Relaxed structures: Si2GeSn

Biaxial strain was applied to Si2GeSn in the (001) plane. Positive strain is tensile. Indices refer to the conventional cell of the ordered crystal (Cm). The atoms and the rest of the lattice relaxed, so that the only stress is the imposed one.

Si2GeSn (Cm), relaxed in PBEsol (GPAW):
{"group": "Cm", "cell": {"a": 21.177, "b": 4.049, "c": 6.696, "beta": 90.05}, "sites": [["Ge", "2a", 0.1105, 0, 0.9328], ["Ge", "2a", 0.2228, 0, 0.0413], ["Ge", "2a", 0.2824, 0.5, 0.5776], ["Si", "2a", 0.0622, 0.5, 0.0737], ["Si", "2a", 0.0622, 0.5, 0.4317], ["Si", "2a", 0.1065, 0, 0.5652], ["Si", "2a", 0.278, 0.5, 0.9368], ["Si", "2a", 0.3801, 0.5, 0.0762], ["Si", "2a", 0.3838, 0.5, 0.426], ["Sn", "2a", 0.2208, 0, 0.4362], ["Sn", "2a", 0.4445, 0, 0.9584], ["Sn", "2a", 0.4462, 0, 0.5441]]}

Si2GeSn (Cm), -1% biaxial strain in the (001) plane, relaxed in PBEsol (GPAW):
{"group": "Cm", "cell": {"a": 20.965, "b": 4.009, "c": 6.724, "beta": 90.05}, "sites": [["Ge", "2a", 0.1103, 0, 0.9317], ["Ge", "2a", 0.2227, 0, 0.0418], ["Ge", "2a", 0.2824, 0.5, 0.5792], ["Si", "2a", 0.0623, 0.5, 0.0746], ["Si", "2a", 0.0624, 0.5, 0.4305], ["Si", "2a", 0.1064, 0, 0.5661], ["Si", "2a", 0.278, 0.5, 0.9361], ["Si", "2a", 0.38, 0.5, 0.0775], ["Si", "2a", 0.3836, 0.5, 0.425], ["Sn", "2a", 0.2208, 0, 0.4346], ["Sn", "2a", 0.4446, 0, 0.9575], ["Sn", "2a", 0.4463, 0, 0.5454]]}

Si2GeSn (Cm), -0.5% biaxial strain in the (001) plane, relaxed in PBEsol (GPAW):
{"group": "Cm", "cell": {"a": 21.071, "b": 4.029, "c": 6.71, "beta": 90.05}, "sites": [["Ge", "2a", 0.1104, 0, 0.9323], ["Ge", "2a", 0.2228, 0, 0.0415], ["Ge", "2a", 0.2824, 0.5, 0.5784], ["Si", "2a", 0.0623, 0.5, 0.0742], ["Si", "2a", 0.0623, 0.5, 0.4312], ["Si", "2a", 0.1064, 0, 0.5656], ["Si", "2a", 0.278, 0.5, 0.9365], ["Si", "2a", 0.3801, 0.5, 0.0769], ["Si", "2a", 0.3837, 0.5, 0.4255], ["Sn", "2a", 0.2208, 0, 0.4354], ["Sn", "2a", 0.4446, 0, 0.958], ["Sn", "2a", 0.4463, 0, 0.5447]]}

Si2GeSn (Cm), +0.5% biaxial strain in the (001) plane, relaxed in PBEsol (GPAW):
{"group": "Cm", "cell": {"a": 21.283, "b": 4.07, "c": 6.683, "beta": 90.05}, "sites": [["Ge", "2a", 0.1105, 0, 0.9333], ["Ge", "2a", 0.2229, 0, 0.041], ["Ge", "2a", 0.2824, 0.5, 0.5769], ["Si", "2a", 0.0621, 0.5, 0.4323], ["Si", "2a", 0.0621, 0.5, 0.0733], ["Si", "2a", 0.1065, 0, 0.5647], ["Si", "2a", 0.278, 0.5, 0.9372], ["Si", "2a", 0.3801, 0.5, 0.0756], ["Si", "2a", 0.3838, 0.5, 0.4264], ["Sn", "2a", 0.2208, 0, 0.437], ["Sn", "2a", 0.4444, 0, 0.9589], ["Sn", "2a", 0.4462, 0, 0.5434]]}

Si2GeSn (Cm), +1% biaxial strain in the (001) plane, relaxed in PBEsol (GPAW):
{"group": "Cm", "cell": {"a": 21.388, "b": 4.09, "c": 6.671, "beta": 90.05}, "sites": [["Ge", "2a", 0.1106, 0, 0.9338], ["Ge", "2a", 0.2229, 0, 0.0408], ["Ge", "2a", 0.2824, 0.5, 0.5762], ["Si", "2a", 0.062, 0.5, 0.4327], ["Si", "2a", 0.0621, 0.5, 0.0729], ["Si", "2a", 0.1065, 0, 0.5643], ["Si", "2a", 0.278, 0.5, 0.9376], ["Si", "2a", 0.3802, 0.5, 0.0751], ["Si", "2a", 0.3839, 0.5, 0.4268], ["Sn", "2a", 0.2208, 0, 0.4377], ["Sn", "2a", 0.4444, 0, 0.9593], ["Sn", "2a", 0.4461, 0, 0.5429]]}

Si2GeSn (Cm), +1% biaxial strain in the (001) plane, other dimensions held, relaxed in PBEsol (GPAW):
{"group": "Cm", "cell": {"a": 21.388, "b": 4.09, "c": 6.696, "beta": 90.05}, "sites": [["Ge", "2a", 0.1106, 0, 0.9335], ["Ge", "2a", 0.223, 0, 0.041], ["Ge", "2a", 0.2824, 0.5, 0.5765], ["Si", "2a", 0.062, 0.5, 0.4325], ["Si", "2a", 0.0621, 0.5, 0.0731], ["Si", "2a", 0.1065, 0, 0.5644], ["Si", "2a", 0.2781, 0.5, 0.9373], ["Si", "2a", 0.3802, 0.5, 0.0755], ["Si", "2a", 0.3839, 0.5, 0.4265], ["Sn", "2a", 0.2209, 0, 0.4374], ["Sn", "2a", 0.4444, 0, 0.959], ["Sn", "2a", 0.446, 0, 0.5432]]}
